Relaxed structures: Sr2Cu3NiAs4

One point defect at a time was put into Sr2Cu3NiAs4: Ni-on-Cu antisite (4-fold site); As vacancy (site 2 of 3). The perfect cell has 30 atoms. Its lattice was held, and the atoms relaxed.

Sr2Cu3NiAs4 (P-4m2), relaxed in r2SCAN:
{"group": "P-4m2", "cell": {"a": 4.29, "c": 9.923}, "sites": [["As", "1c", 0.5, 0.5, 0.5], ["As", "1d", 0, 0, 0.5], ["As", "2g", 0, 0.5, 0.1243], ["Cu", "1b", 0.5, 0.5, 0], ["Cu", "2g", 0, 0.5, 0.3731], ["Ni", "1a", 0, 0, 0], ["Sr", "2g", 0, 0.5, 0.7548]]}

Sr2Cu3NiAs4 (P-4m2), relaxed in PBEsol:
{"group": "P-4m2", "cell": {"a": 4.239, "c": 9.873}, "sites": [["As", "1c", 0.5, 0.5, 0.5], ["As", "1d", 0, 0, 0.5], ["As", "2g", 0, 0.5, 0.1242], ["Cu", "1b", 0.5, 0.5, 0], ["Cu", "2g", 0, 0.5, 0.3709], ["Ni", "1a", 0, 0, 0], ["Sr", "2g", 0, 0.5, 0.7553]]}

Sr2Cu3NiAs4 (P-4m2), relaxed in r2SCAN+rVV10:
{"group": "P-4m2", "cell": {"a": 4.268, "c": 9.887}, "sites": [["As", "1c", 0.5, 0.5, 0.5], ["As", "1d", 0, 0, 0.5], ["As", "2g", 0, 0.5, 0.1246], ["Cu", "1b", 0.5, 0.5, 0], ["Cu", "2g", 0, 0.5, 0.3725], ["Ni", "1a", 0, 0, 0], ["Sr", "2g", 0, 0.5, 0.7548]]}

A neutral Ni-on-Cu antisite (4-fold site) in Sr2Cu3NiAs4 (P-4m2), 30-atom cell, relaxed in r2SCAN:
{"group": "C222", "cell": {"a": 6.067, "b": 18.201, "c": 9.923}, "sites": [["As", "2c", 0, 0.5, 0.5], ["As", "2d", 0, 0, 0.5], ["As", "4h", 0, 0.1666, 0.5], ["As", "4h", 0, 0.3331, 0.5], ["As", "4k", 0.25, 0.25, 0.123], ["As", "8l", 0.244, 0.4194, 0.8781], ["Cu", "4g", 0, 0.1644, 0], ["Cu", "4k", 0.25, 0.25, 0.3726], ["Cu", "8l", 0.2494, 0.4168, 0.6278], ["Ni", "2a", 0, 0, 0], ["Ni", "2b", 0, 0.5, 0], ["Ni", "4g", 0, 0.3366, 0], ["Sr", "4k", 0.25, 0.25, 0.757], ["Sr", "8l", 0.2494, 0.0838, 0.246]]}

A neutral Ni-on-Cu antisite (4-fold site) in Sr2Cu3NiAs4 (P-4m2), 30-atom cell, relaxed in PBEsol:
{"group": "C222", "cell": {"a": 5.994, "b": 17.983, "c": 9.873}, "sites": [["As", "2c", 0, 0.5, 0.5], ["As", "2d", 0, 0, 0.5], ["As", "4h", 0, 0.1666, 0.5], ["As", "4h", 0, 0.3331, 0.5], ["As", "4k", 0.25, 0.25, 0.1226], ["As", "8l", 0.2442, 0.4192, 0.878], ["Cu", "4g", 0, 0.1644, 0], ["Cu", "4k", 0.25, 0.25, 0.3703], ["Cu", "8l", 0.2496, 0.4168, 0.6299], ["Ni", "2a", 0, 0, 0], ["Ni", "2b", 0, 0.5, 0], ["Ni", "4g", 0, 0.3359, 0], ["Sr", "4k", 0.25, 0.25, 0.7572], ["Sr", "8l", 0.2494, 0.0837, 0.2454]]}

A neutral Ni-on-Cu antisite (4-fold site) in Sr2Cu3NiAs4 (P-4m2), 30-atom cell, relaxed in r2SCAN+rVV10:
{"group": "C222", "cell": {"a": 6.036, "b": 18.109, "c": 9.887}, "sites": [["As", "2c", 0, 0.5, 0.5], ["As", "2d", 0, 0, 0.5], ["As", "4h", 0, 0.1666, 0.5], ["As", "4h", 0, 0.3331, 0.5], ["As", "4k", 0.25, 0.25, 0.1232], ["As", "8l", 0.2441, 0.4193, 0.8778], ["Cu", "4g", 0, 0.1645, 0], ["Cu", "4k", 0.25, 0.25, 0.372], ["Cu", "8l", 0.2494, 0.4168, 0.6284], ["Ni", "2a", 0, 0, 0], ["Ni", "2b", 0, 0.5, 0], ["Ni", "4g", 0, 0.3364, 0], ["Sr", "4k", 0.25, 0.25, 0.7568], ["Sr", "8l", 0.2493, 0.0838, 0.2461]]}

A neutral As vacancy (site 2 of 3) in Sr2Cu3NiAs4 (P-4m2), 30-atom cell, relaxed in r2SCAN:
{"group": "C222", "cell": {"a": 6.067, "b": 18.201, "c": 9.923}, "sites": [["As", "2c", 0, 0.5, 0.5], ["As", "4h", 0, 0.158, 0.5], ["As", "4h", 0, 0.3353, 0.5], ["As", "4k", 0.25, 0.25, 0.1278], ["As", "8l", 0.2497, 0.0829, 0.8751], ["Cu", "2b", 0, 0.5, 0], ["Cu", "4g", 0, 0.168, 0], ["Cu", "4k", 0.25, 0.25, 0.3815], ["Cu", "8l", 0.2388, 0.4161, 0.629], ["Ni", "2a", 0, 0, 0], ["Ni", "4g", 0, 0.3321, 0], ["Sr", "4k", 0.25, 0.25, 0.7496], ["Sr", "8l", 0.2491, 0.0837, 0.2467]]}

A neutral As vacancy (site 2 of 3) in Sr2Cu3NiAs4 (P-4m2), 30-atom cell, relaxed in PBEsol:
{"group": "C222", "cell": {"a": 5.994, "b": 17.983, "c": 9.873}, "sites": [["As", "2c", 0, 0.5, 0.5], ["As", "4h", 0, 0.1591, 0.5], ["As", "4h", 0, 0.3348, 0.5], ["As", "4k", 0.25, 0.25, 0.1276], ["As", "8l", 0.2498, 0.0829, 0.8751], ["Cu", "2b", 0, 0.5, 0], ["Cu", "4g", 0, 0.1677, 0], ["Cu", "4k", 0.25, 0.25, 0.3784], ["Cu", "8l", 0.2409, 0.4165, 0.6296], ["Ni", "2a", 0, 0, 0], ["Ni", "4g", 0, 0.3323, 0], ["Sr", "4k", 0.25, 0.25, 0.7505], ["Sr", "8l", 0.2493, 0.0836, 0.2464]]}

A neutral As vacancy (site 2 of 3) in Sr2Cu3NiAs4 (P-4m2), 30-atom cell, relaxed in r2SCAN+rVV10:
{"group": "C222", "cell": {"a": 6.036, "b": 18.109, "c": 9.887}, "sites": [["As", "2c", 0, 0.5, 0.5], ["As", "4h", 0, 0.1581, 0.5], ["As", "4h", 0, 0.3354, 0.5], ["As", "4k", 0.25, 0.25, 0.1281], ["As", "8l", 0.2496, 0.0829, 0.8749], ["Cu", "2b", 0, 0.5, 0], ["Cu", "4g", 0, 0.168, 0], ["Cu", "4k", 0.25, 0.25, 0.3809], ["Cu", "8l", 0.2402, 0.4166, 0.6289], ["Ni", "2a", 0, 0, 0], ["Ni", "4g", 0, 0.3321, 0], ["Sr", "4k", 0.25, 0.25, 0.7494], ["Sr", "8l", 0.2492, 0.0836, 0.2468]]}
